Relaxed structures: C14H10N4O4

Hydrostatic pressure was applied to C14H10N4O4. The atoms and the lattice relaxed at each pressure.

C14H10N4O4 (P-1), relaxed in r2SCAN+rVV10 (our DFT code):
{"group": "P-1", "cell": {"a": 3.599, "b": 7.543, "c": 12.126, "alpha": 77.53, "beta": 84.39, "gamma": 84.39}, "sites": [["C", "2i", 0.0474, 0.9018, 0.5326], ["C", "2i", 0.2521, 0.9714, 0.1341], ["C", "2i", 0.3492, 0.6498, 0.124], ["C", "2i", 0.3703, 0.4338, 0.6673], ["C", "2i", 0.38, 0.7886, 0.1819], ["C", "2i", 0.4626, 0.4736, 0.176], ["C", "2i", 0.4747, 0.2527, 0.7123], ["H", "2i", 0.2337, 0.6802, 0.0423], ["H", "2i", 0.2541, 0.4743, 0.5857], ["H", "2i", 0.2852, 0.7621, 0.6645], ["H", "2i", 0.4391, 0.1485, 0.6662], ["H", "2i", 0.4398, 0.3598, 0.1363], ["N", "2i", 0.1386, 0.1184, 0.0961], ["N", "2i", 0.4019, 0.5669, 0.7218], ["O", "2i", 0.0286, 0.2303, 0.5005], ["O", "2i", 0.2133, 0.8988, 0.6244]]}

C14H10N4O4 (P-1), at 0.5 GPa, relaxed in r2SCAN+rVV10 (our DFT code):
{"group": "P-1", "cell": {"a": 3.536, "b": 7.445, "c": 12.078, "alpha": 78.4, "beta": 83.12, "gamma": 83.04}, "sites": [["C", "2i", 0.0417, 0.9012, 0.5337], ["C", "2i", 0.2468, 0.9753, 0.1329], ["C", "2i", 0.3584, 0.6484, 0.1229], ["C", "2i", 0.3692, 0.4303, 0.6678], ["C", "2i", 0.3807, 0.7911, 0.1808], ["C", "2i", 0.4761, 0.4711, 0.1751], ["C", "2i", 0.4782, 0.2477, 0.7132], ["H", "2i", 0.2446, 0.6769, 0.0413], ["H", "2i", 0.2559, 0.4691, 0.586], ["H", "2i", 0.2701, 0.7605, 0.6672], ["H", "2i", 0.4484, 0.1404, 0.6674], ["H", "2i", 0.4602, 0.3542, 0.1357], ["N", "2i", 0.1277, 0.1234, 0.0949], ["N", "2i", 0.3923, 0.5668, 0.7225], ["O", "2i", 0.0324, 0.2329, 0.4996], ["O", "2i", 0.1956, 0.8996, 0.627]]}

C14H10N4O4 (P-1), at 1 GPa, relaxed in r2SCAN+rVV10 (our DFT code):
{"group": "P-1", "cell": {"a": 3.491, "b": 7.396, "c": 11.975, "alpha": 78.58, "beta": 82.6, "gamma": 83.31}, "sites": [["C", "2i", 0.0406, 0.9012, 0.5343], ["C", "2i", 0.2438, 0.9745, 0.1324], ["C", "2i", 0.358, 0.6462, 0.1216], ["C", "2i", 0.3721, 0.4317, 0.6675], ["C", "2i", 0.3791, 0.7898, 0.1802], ["C", "2i", 0.4757, 0.4683, 0.1739], ["C", "2i", 0.481, 0.2485, 0.713], ["H", "2i", 0.244, 0.6744, 0.0395], ["H", "2i", 0.2596, 0.4703, 0.5851], ["H", "2i", 0.2702, 0.7607, 0.6688], ["H", "2i", 0.4513, 0.1402, 0.6669], ["H", "2i", 0.4602, 0.3504, 0.1342], ["N", "2i", 0.1223, 0.123, 0.0945], ["N", "2i", 0.394, 0.5691, 0.723], ["O", "2i", 0.0337, 0.2346, 0.4989], ["O", "2i", 0.1928, 0.901, 0.6283]]}

C14H10N4O4 (P-1), at 1.5 GPa, relaxed in HSE06+D3 (VASP):
{"group": "P-1", "cell": {"a": 3.559, "b": 7.363, "c": 12.002, "alpha": 78.5, "beta": 83.58, "gamma": 83.73}, "sites": [["C", "2i", 0.0415, 0.9013, 0.5343], ["C", "2i", 0.2372, 0.9762, 0.1331], ["C", "2i", 0.3457, 0.6476, 0.1216], ["C", "2i", 0.3704, 0.7904, 0.1803], ["C", "2i", 0.3765, 0.4326, 0.6693], ["C", "2i", 0.4649, 0.4692, 0.1728], ["C", "2i", 0.4857, 0.2488, 0.7139], ["H", "2i", 0.2286, 0.6763, 0.04], ["H", "2i", 0.261, 0.4716, 0.5875], ["H", "2i", 0.2736, 0.7637, 0.6691], ["H", "2i", 0.4468, 0.3521, 0.1325], ["H", "2i", 0.4527, 0.1409, 0.6678], ["N", "2i", 0.1199, 0.1256, 0.0956], ["N", "2i", 0.401, 0.5693, 0.725], ["O", "2i", 0.0338, 0.2352, 0.4984], ["O", "2i", 0.1964, 0.9015, 0.6276]]}

C14H10N4O4 (P-1), at 1.5 GPa, relaxed in rVV10 (our DFT code):
{"group": "P-1", "cell": {"a": 3.502, "b": 7.418, "c": 11.838, "alpha": 78.85, "beta": 83.01, "gamma": 84.37}, "sites": [["C", "2i", 0.0429, 0.9017, 0.5347], ["C", "2i", 0.2371, 0.973, 0.1334], ["C", "2i", 0.3424, 0.6461, 0.1187], ["C", "2i", 0.3691, 0.7882, 0.1799], ["C", "2i", 0.3809, 0.4362, 0.6676], ["C", "2i", 0.4581, 0.4676, 0.1696], ["C", "2i", 0.4869, 0.2526, 0.712], ["H", "2i", 0.225, 0.6761, 0.0356], ["H", "2i", 0.2652, 0.4764, 0.5844], ["H", "2i", 0.2823, 0.7645, 0.6713], ["H", "2i", 0.4369, 0.3512, 0.1278], ["H", "2i", 0.4509, 0.1456, 0.6642], ["N", "2i", 0.117, 0.1218, 0.0962], ["N", "2i", 0.4079, 0.5724, 0.7257], ["O", "2i", 0.0328, 0.2365, 0.4984], ["O", "2i", 0.2029, 0.9042, 0.6297]]}

C14H10N4O4 (P-1), at 1.5 GPa, relaxed in r2SCAN+D3(BJ) (our DFT code):
{"group": "P-1", "cell": {"a": 3.475, "b": 7.356, "c": 11.929, "alpha": 78.71, "beta": 82.38, "gamma": 83.58}, "sites": [["C", "2i", 0.0396, 0.9012, 0.5347], ["C", "2i", 0.2404, 0.9744, 0.132], ["C", "2i", 0.3564, 0.6449, 0.1206], ["C", "2i", 0.3754, 0.4321, 0.6679], ["C", "2i", 0.3761, 0.7894, 0.1795], ["C", "2i", 0.4749, 0.4668, 0.1728], ["C", "2i", 0.4849, 0.2485, 0.7134], ["H", "2i", 0.2425, 0.6727, 0.0385], ["H", "2i", 0.2633, 0.4703, 0.5855], ["H", "2i", 0.2685, 0.7625, 0.6697], ["H", "2i", 0.456, 0.1396, 0.6671], ["H", "2i", 0.4604, 0.3484, 0.1329], ["N", "2i", 0.1183, 0.123, 0.0943], ["N", "2i", 0.3954, 0.5702, 0.7239], ["O", "2i", 0.0347, 0.236, 0.4981], ["O", "2i", 0.1903, 0.9026, 0.629]]}

C14H10N4O4 (P-1), at 1.5 GPa, relaxed in r2SCAN+rVV10 (our DFT code):
{"group": "P-1", "cell": {"a": 3.454, "b": 7.341, "c": 11.904, "alpha": 78.72, "beta": 82.08, "gamma": 83.62}, "sites": [["C", "2i", 0.0387, 0.901, 0.5349], ["C", "2i", 0.2402, 0.9741, 0.132], ["C", "2i", 0.3577, 0.6439, 0.1207], ["C", "2i", 0.3752, 0.4325, 0.6672], ["C", "2i", 0.3768, 0.7889, 0.1798], ["C", "2i", 0.4759, 0.4655, 0.1732], ["C", "2i", 0.4848, 0.2486, 0.7129], ["H", "2i", 0.2438, 0.6715, 0.0384], ["H", "2i", 0.263, 0.4706, 0.5845], ["H", "2i", 0.2685, 0.7606, 0.6703], ["H", "2i", 0.456, 0.1391, 0.6667], ["H", "2i", 0.4617, 0.3464, 0.1334], ["N", "2i", 0.1164, 0.1227, 0.094], ["N", "2i", 0.3949, 0.571, 0.7232], ["O", "2i", 0.0359, 0.2365, 0.4981], ["O", "2i", 0.1881, 0.9024, 0.6295]]}
